Relaxed structures: SiSn

In SiSn, one Si atom in 14 was replaced by Al, Co or Ga. All runs used one cell of 28 atoms, in which the atoms and the lattice relaxed.

Al substituting for Si in SiSn (R-3m), 1 in 14, relaxed in PBEsol (VASP):
{"group": "R3", "cell": {"a": 11.218, "c": 20.857}, "sites": [["Al", "3a", 0, 0, 0.6984], ["Si", "3a", 0, 0, 0.5828], ["Si", "9b", 0.045, 0.2371, 0.367], ["Si", "9b", 0.0486, 0.2383, 0.2547], ["Si", "9b", 0.1439, 0.7149, 0.5862], ["Si", "9b", 0.1443, 0.7146, 0.6987], ["Sn", "3a", 0, 0, 0.0751], ["Sn", "3a", 0, 0, 0.2114], ["Sn", "9b", 0.0487, 0.2407, 0.8775], ["Sn", "9b", 0.049, 0.2414, 0.7424], ["Sn", "9b", 0.1399, 0.7122, 0.0745], ["Sn", "9b", 0.1422, 0.7144, 0.2098]]}

Co substituting for Si in SiSn (R-3m), 1 in 14, spin-polarized, relaxed in PBEsol (VASP):
{"group": "R3", "cell": {"a": 11.202, "c": 20.542}, "sites": [["Co", "3a", 0, 0, 0.1543], ["Si", "3a", 0, 0, 0.2586], ["Si", "9b", 0.0466, 0.8094, 0.938], ["Si", "9b", 0.0483, 0.8098, 0.8243], ["Si", "9b", 0.1414, 0.4286, 0.1578], ["Si", "9b", 0.1427, 0.4284, 0.2713], ["Sn", "3a", 0, 0, 0.6463], ["Sn", "3a", 0, 0, 0.7826], ["Sn", "9b", 0.0463, 0.8089, 0.4487], ["Sn", "9b", 0.0463, 0.8122, 0.3105], ["Sn", "9b", 0.1426, 0.4291, 0.6482], ["Sn", "9b", 0.1505, 0.4384, 0.7871]]}

Ga substituting for Si in SiSn (R-3m), 1 in 14, relaxed in PBEsol (VASP):
{"group": "R3", "cell": {"a": 11.203, "c": 20.841}, "sites": [["Ga", "3a", 0, 0, 0.6982], ["Si", "3a", 0, 0, 0.5845], ["Si", "9b", 0.0459, 0.2378, 0.3668], ["Si", "9b", 0.0485, 0.2385, 0.2544], ["Si", "9b", 0.1437, 0.7148, 0.5864], ["Si", "9b", 0.1441, 0.7151, 0.6988], ["Sn", "3a", 0, 0, 0.0751], ["Sn", "3a", 0, 0, 0.2113], ["Sn", "9b", 0.0482, 0.2384, 0.742], ["Sn", "9b", 0.0485, 0.2401, 0.8773], ["Sn", "9b", 0.1406, 0.7128, 0.0746], ["Sn", "9b", 0.1426, 0.7142, 0.21]]}
